Relaxed structures: InSeO3F

Films of InSeO3F with (001) faces were cut to different thicknesses. Each has the bulk's composition, and bare surfaces. Indices refer to the conventional cell of the ordered crystal (P-1). The in-plane lattice was held at the bulk's, and all atoms relaxed.

InSeO3F (P-1), relaxed in PBEsol (Quantum ESPRESSO):
{"group": "P-1", "cell": {"a": 4.173, "b": 6.252, "c": 6.593, "alpha": 94.84, "beta": 96.96, "gamma": 96.08}, "sites": [["F", "2i", 0.4542, 0.8196, 0.7687], ["In", "2i", 0.044, 0.1365, 0.2599], ["O", "2i", 0.0263, 0.8214, 0.0774], ["O", "2i", 0.1184, 0.4886, 0.2906], ["O", "2i", 0.1778, 0.1661, 0.5888], ["Se", "2i", 0.1848, 0.3661, 0.7885]]}

The (001) surface of InSeO3F (P-1), 6.5 Å film, relaxed in PBEsol (Quantum ESPRESSO):
12
Lattice="4.1729 0.0103 0 -0.6776 6.2151 0 0 0 18.5351" pbc="T T F"
O 4.037 0.811 6.524
Se 0.684 2.164 7.186
F 1.506 5.074 7.463
O 3.569 3.236 7.604
In -0.567 5.36 7.824
O 1.049 1.31 8.663
O 3.233 5.542 9.872
In 0.676 1.482 10.711
O 0.714 3.617 10.931
F 2.777 1.779 11.072
Se 3.599 4.688 11.349
O 0.246 6.041 12.011

The (001) surface of InSeO3F (P-1), 13.1 Å film, relaxed in PBEsol (Quantum ESPRESSO):
24
Lattice="4.1729 0.0103 0 -0.6776 6.2151 0 0 0 25.0687" pbc="T T F"
O -0.063 0.838 6.495
Se 0.723 2.154 7.275
F 1.55 5.105 7.436
O 3.605 3.247 7.623
In -0.528 5.381 7.806
O 0.934 1.189 8.735
O 3.197 5.447 9.882
O 0.684 3.466 10.639
In 0.664 1.303 10.841
F 2.756 1.601 11.057
Se 3.56 4.407 11.205
O 0.266 5.686 12.01
O 0.631 1.782 13.059
Se 1.51 3.072 13.864
F 2.314 5.878 14.011
In 0.233 6.166 14.228
O 0.213 4.003 14.43
O 1.873 2.032 15.187
O 0.64 0.065 16.334
In 1.425 2.088 17.262
O 1.465 4.232 17.445
F 3.519 2.374 17.633
Se 0.174 5.315 17.794
O 1.637 0.416 18.574

The (001) surface of InSeO3F (P-1), 19.6 Å film, relaxed in PBEsol (Quantum ESPRESSO):
36
Lattice="4.1729 0.0103 0 -0.6776 6.2151 0 0 0 31.6023" pbc="T T F"
O 0.049 0.868 6.478
Se 0.833 2.184 7.26
F 1.661 5.137 7.422
O 3.715 3.278 7.607
In -0.418 5.412 7.794
O 1.039 1.217 8.72
O 3.291 5.48 9.869
O 0.764 3.493 10.618
In 0.748 1.328 10.823
F 2.838 1.618 11.04
Se 3.64 4.429 11.189
O 0.333 5.709 12.009
O 0.689 1.81 13.028
Se 1.529 3.049 13.937
F 2.355 5.903 14.027
In 0.268 6.18 14.215
O 0.219 4.012 14.41
O 1.735 1.924 15.24
O -0.051 6.171 16.362
O 1.465 4.084 17.192
In 1.416 1.915 17.387
F 3.502 2.203 17.575
Se 0.155 5.047 17.665
O 1.672 0.07 18.574
O 1.351 2.387 19.593
Se 2.217 3.677 20.413
F 3.696 0.272 20.562
In 1.613 0.552 20.78
O 0.92 4.602 20.984
O 2.566 2.626 21.734
O 1.322 0.664 22.882
In 2.102 2.684 23.808
O 2.142 4.828 23.996
F 0.023 2.958 24.18
Se 0.851 5.912 24.343
O 2.312 1.013 25.125
